Cr3Si (Fm-3m)

This crystal was modelled from Fe3Al (Fm-3m) by replacing Al by Si, then replacing Fe by Cr.

The geometry is from PBEsol (VASP, 500 eV cutoff) under symmetry constraints. Values from the machine-learned potential PET-OMat-S follow a separate relaxation.

Computing times, on virtual CPUs of a shared server
Method | k-points | One run
PBEsol (VASP) | 12×12×12 | not given
r2SCAN (GPAW) | 12×12×12 | 3.5 min on 4 CPUs
PET-OMat-S | n/a | under 1 s on 1 CPU
One run is the wall time to compute the 4-atom cell from scratch, at fixed geometry with those k-points, plus any analysis of its bands, orbitals and charges, which differs between methods.

The density of states is a broadened average over interpolated bands, and can be 20% or more from the value at the Fermi level itself. The Fermi velocity is from interpolated bands, which at times puts it 10 to 20% too low. Bulk Cr3Si was computed with parallel spins. At its relaxed geometry under PBEsol, one antiparallel start ends within 15 meV per magnetic atom, so the true order is left open.

data_Cr3Si
_symmetry_space_group_name_H-M 'Fm-3m'
_symmetry_Int_Tables_number 225
_cell_length_a 5.642
_cell_length_b 5.642
_cell_length_c 5.642
_cell_angle_alpha 90
_cell_angle_beta 90
_cell_angle_gamma 90
loop_
_atom_site_label
_atom_site_fract_x
_atom_site_fract_y
_atom_site_fract_z
Si1 0 0 0
Cr1 0 0 0.5
Cr2 0.25 0.25 0.25

Property | PBEsol | PET-OMat-S
Formation energy (eV/atom) | −0.199 | −0.168
Spin moment per atom (μB) | 0.25 | n/a
Volume per atom (Å³) | 11.23 | 11.78
Bulk modulus (GPa) | 231 | 159
Density of states at E_F (states/eV per atom) | 0.84 | n/a
Shear modulus (GPa) | 93 | 90
Debye temperature from elasticity (K) | 551 | 542
Highest phonon at Γ (cm⁻¹) | 390 | 365
Mean Fermi velocity (10⁵ m/s) | 2.9 | n/a

It has no band gap in PBEsol, and the states at the Fermi level are mainly Cr d.

A sample of this composition has been made, with a cell that fits Pm-3n (quoted by Misra et al., 1999).

At 0 K, PBEsol finds no imaginary vibration at the zone centre.